Relaxed structures: Zr3TiO

In Zr3TiO, every Ti atom was replaced by V, Mn, Fe or Sn. Each began in the structure of Zr3TiO, and the atoms and the lattice relaxed within its symmetry.

Zr3TiO (Pm-3m), relaxed in PBEsol+U (our DFT code):
{"group": "Pm-3m", "cell": {"a": 4.439}, "sites": [["O", "1b", 0.5, 0.5, 0.5], ["Ti", "1a", 0, 0, 0], ["Zr", "3c", 0, 0.5, 0.5]]}

Zr3TiO (Pm-3m), relaxed in SCAN+rVV10 (VASP):
{"group": "Pm-3m", "cell": {"a": 4.466}, "sites": [["O", "1b", 0.5, 0.5, 0.5], ["Ti", "1a", 0, 0, 0], ["Zr", "3c", 0, 0.5, 0.5]]}

Zr3TiO (Pm-3m), relaxed in HISS (our DFT code):
{"group": "Pm-3m", "cell": {"a": 4.47}, "sites": [["O", "1b", 0.5, 0.5, 0.5], ["Ti", "1a", 0, 0, 0], ["Zr", "3c", 0, 0.5, 0.5]]}

Zr3VO (Pm-3m), unstable to distortion according to a learned potential, relaxed in PBEsol (VASP):
{"group": "Pm-3m", "cell": {"a": 4.388}, "sites": [["O", "1b", 0.5, 0.5, 0.5], ["V", "1a", 0, 0, 0], ["Zr", "3c", 0, 0.5, 0.5]]}

Zr3VO (Pm-3m), unstable to distortion according to a learned potential, relaxed in PBEsol+U (our DFT code):
{"group": "Pm-3m", "cell": {"a": 4.396}, "sites": [["O", "1b", 0.5, 0.5, 0.5], ["V", "1a", 0, 0, 0], ["Zr", "3c", 0, 0.5, 0.5]]}

Zr3VO (Pm-3m), unstable to distortion according to a learned potential, relaxed in SCAN+rVV10 (VASP):
{"group": "Pm-3m", "cell": {"a": 4.417}, "sites": [["O", "1b", 0.5, 0.5, 0.5], ["V", "1a", 0, 0, 0], ["Zr", "3c", 0, 0.5, 0.5]]}

Zr3VO (Pm-3m), unstable to distortion according to a learned potential, relaxed in HSE06 (our DFT code):
{"group": "Pm-3m", "cell": {"a": 4.414}, "sites": [["O", "1b", 0.5, 0.5, 0.5], ["V", "1a", 0, 0, 0], ["Zr", "3c", 0, 0.5, 0.5]]}

Zr3MnO (Pm-3m), spin-polarized, relaxed in PBEsol (VASP):
{"group": "Pm-3m", "cell": {"a": 4.382}, "sites": [["Mn", "1a", 0, 0, 0], ["O", "1b", 0.5, 0.5, 0.5], ["Zr", "3c", 0, 0.5, 0.5]]}

Zr3MnO (Pm-3m), spin-polarized, relaxed in PBEsol+U (our DFT code) (doubtful):
{"group": "Pm-3m", "cell": {"a": 4.434}, "sites": [["Mn", "1a", 0, 0, 0], ["O", "1b", 0.5, 0.5, 0.5], ["Zr", "3c", 0, 0.5, 0.5]]}

Zr3MnO (Pm-3m), spin-polarized, relaxed in SCAN+rVV10 (VASP):
{"group": "Pm-3m", "cell": {"a": 4.432}, "sites": [["Mn", "1a", 0, 0, 0], ["O", "1b", 0.5, 0.5, 0.5], ["Zr", "3c", 0, 0.5, 0.5]]}

Zr3MnO (Pm-3m), spin-polarized, relaxed in HSE06 (our DFT code):
{"group": "Pm-3m", "cell": {"a": 4.452}, "sites": [["Mn", "1a", 0, 0, 0], ["O", "1b", 0.5, 0.5, 0.5], ["Zr", "3c", 0, 0.5, 0.5]]}

Zr3MnO (Pm-3m), spin-polarized, relaxed in HISS (our DFT code):
{"group": "Pm-3m", "cell": {"a": 4.457}, "sites": [["Mn", "1a", 0, 0, 0], ["O", "1b", 0.5, 0.5, 0.5], ["Zr", "3c", 0, 0.5, 0.5]]}

Zr3FeO (Pm-3m), spin-polarized, not the ground state, unstable to distortion according to a learned potential, relaxed in PBEsol (VASP):
{"group": "Pm-3m", "cell": {"a": 4.357}, "sites": [["Fe", "1a", 0, 0, 0], ["O", "1b", 0.5, 0.5, 0.5], ["Zr", "3c", 0, 0.5, 0.5]]}

Zr3FeO (Pm-3m), spin-polarized, not the ground state, unstable to distortion according to a learned potential, relaxed in SCAN+rVV10 (VASP):
{"group": "Pm-3m", "cell": {"a": 4.392}, "sites": [["Fe", "1a", 0, 0, 0], ["O", "1b", 0.5, 0.5, 0.5], ["Zr", "3c", 0, 0.5, 0.5]]}

Zr3SnO (Pm-3m), unstable to distortion according to a learned potential, relaxed in r2SCAN (our DFT code):
{"group": "Pm-3m", "cell": {"a": 4.494}, "sites": [["O", "1b", 0.5, 0.5, 0.5], ["Sn", "1a", 0, 0, 0], ["Zr", "3c", 0, 0.5, 0.5]]}

Zr3SnO (Pm-3m), unstable to distortion according to a learned potential, relaxed in PBEsol (VASP):
{"group": "Pm-3m", "cell": {"a": 4.454}, "sites": [["O", "1b", 0.5, 0.5, 0.5], ["Sn", "1a", 0, 0, 0], ["Zr", "3c", 0, 0.5, 0.5]]}

Zr3SnO (Pm-3m), unstable to distortion according to a learned potential, relaxed in PBEsol+U (our DFT code):
{"group": "Pm-3m", "cell": {"a": 4.453}, "sites": [["O", "1b", 0.5, 0.5, 0.5], ["Sn", "1a", 0, 0, 0], ["Zr", "3c", 0, 0.5, 0.5]]}

Zr3SnO (Pm-3m), unstable to distortion according to a learned potential, relaxed in SCAN+rVV10 (VASP):
{"group": "Pm-3m", "cell": {"a": 4.477}, "sites": [["O", "1b", 0.5, 0.5, 0.5], ["Sn", "1a", 0, 0, 0], ["Zr", "3c", 0, 0.5, 0.5]]}

Zr3SnO (Pm-3m), unstable to distortion according to a learned potential, relaxed in HSE06 (our DFT code):
{"group": "Pm-3m", "cell": {"a": 4.478}, "sites": [["O", "1b", 0.5, 0.5, 0.5], ["Sn", "1a", 0, 0, 0], ["Zr", "3c", 0, 0.5, 0.5]]}

Zr3SnO (Pm-3m), unstable to distortion according to a learned potential, relaxed in HISS (our DFT code):
{"group": "Pm-3m", "cell": {"a": 4.474}, "sites": [["O", "1b", 0.5, 0.5, 0.5], ["Sn", "1a", 0, 0, 0], ["Zr", "3c", 0, 0.5, 0.5]]}

Zr3FeO (Pm-3m), held on the lattice of Zr3TiO, spin-polarized, relaxed in r2SCAN (our DFT code):
{"group": "Pm-3m", "cell": {"a": 4.478}, "sites": [["Fe", "1a", 0, 0, 0], ["O", "1b", 0.5, 0.5, 0.5], ["Zr", "3c", 0, 0.5, 0.5]]}

Zr3FeO (Pm-3m), held on the lattice of Zr3TiO, spin-polarized, relaxed in PBEsol (VASP):
{"group": "Pm-3m", "cell": {"a": 4.432}, "sites": [["Fe", "1a", 0, 0, 0], ["O", "1b", 0.5, 0.5, 0.5], ["Zr", "3c", 0, 0.5, 0.5]]}

Zr3FeO (Pm-3m), held on the lattice of Zr3TiO, spin-polarized, relaxed in SCAN+rVV10 (VASP):
{"group": "Pm-3m", "cell": {"a": 4.466}, "sites": [["Fe", "1a", 0, 0, 0], ["O", "1b", 0.5, 0.5, 0.5], ["Zr", "3c", 0, 0.5, 0.5]]}
